Relaxed structures: NiGe

Shear strain was applied to NiGe between [001] and [100]. The strain is the decrease of the right angle between them, in hundredths of a radian. Only the atoms relaxed in the strained cells.

NiGe (Pnma), +1.5% shear strain between [001] and [100], relaxed in PBEsol (VASP):
{"group": "P2_1/m", "cell": {"a": 5.321, "b": 3.439, "c": 5.736, "beta": 90.86}, "sites": [["Ge", "2e", 0.1885, 0.75, 0.4118], ["Ge", "2e", 0.3107, 0.25, 0.9113], ["Ni", "2e", 0.0064, 0.75, 0.8116], ["Ni", "2e", 0.4924, 0.25, 0.31]]}

NiGe (Pnma), +3% shear strain between [001] and [100], relaxed in PBEsol (VASP):
{"group": "P2_1/m", "cell": {"a": 5.321, "b": 3.439, "c": 5.737, "beta": 91.72}, "sites": [["Ge", "2e", 0.1881, 0.75, 0.4119], ["Ge", "2e", 0.3105, 0.25, 0.9108], ["Ni", "2e", 0.0058, 0.75, 0.8126], ["Ni", "2e", 0.4917, 0.25, 0.3094]]}

NiGe (Pnma), +4.5% shear strain between [001] and [100], relaxed in PBEsol (VASP):
{"group": "P2_1/m", "cell": {"a": 5.322, "b": 3.439, "c": 5.738, "beta": 92.58}, "sites": [["Ge", "2e", 0.1875, 0.75, 0.4118], ["Ge", "2e", 0.3103, 0.25, 0.9103], ["Ni", "2e", 0.0052, 0.75, 0.8136], ["Ni", "2e", 0.491, 0.25, 0.3089]]}
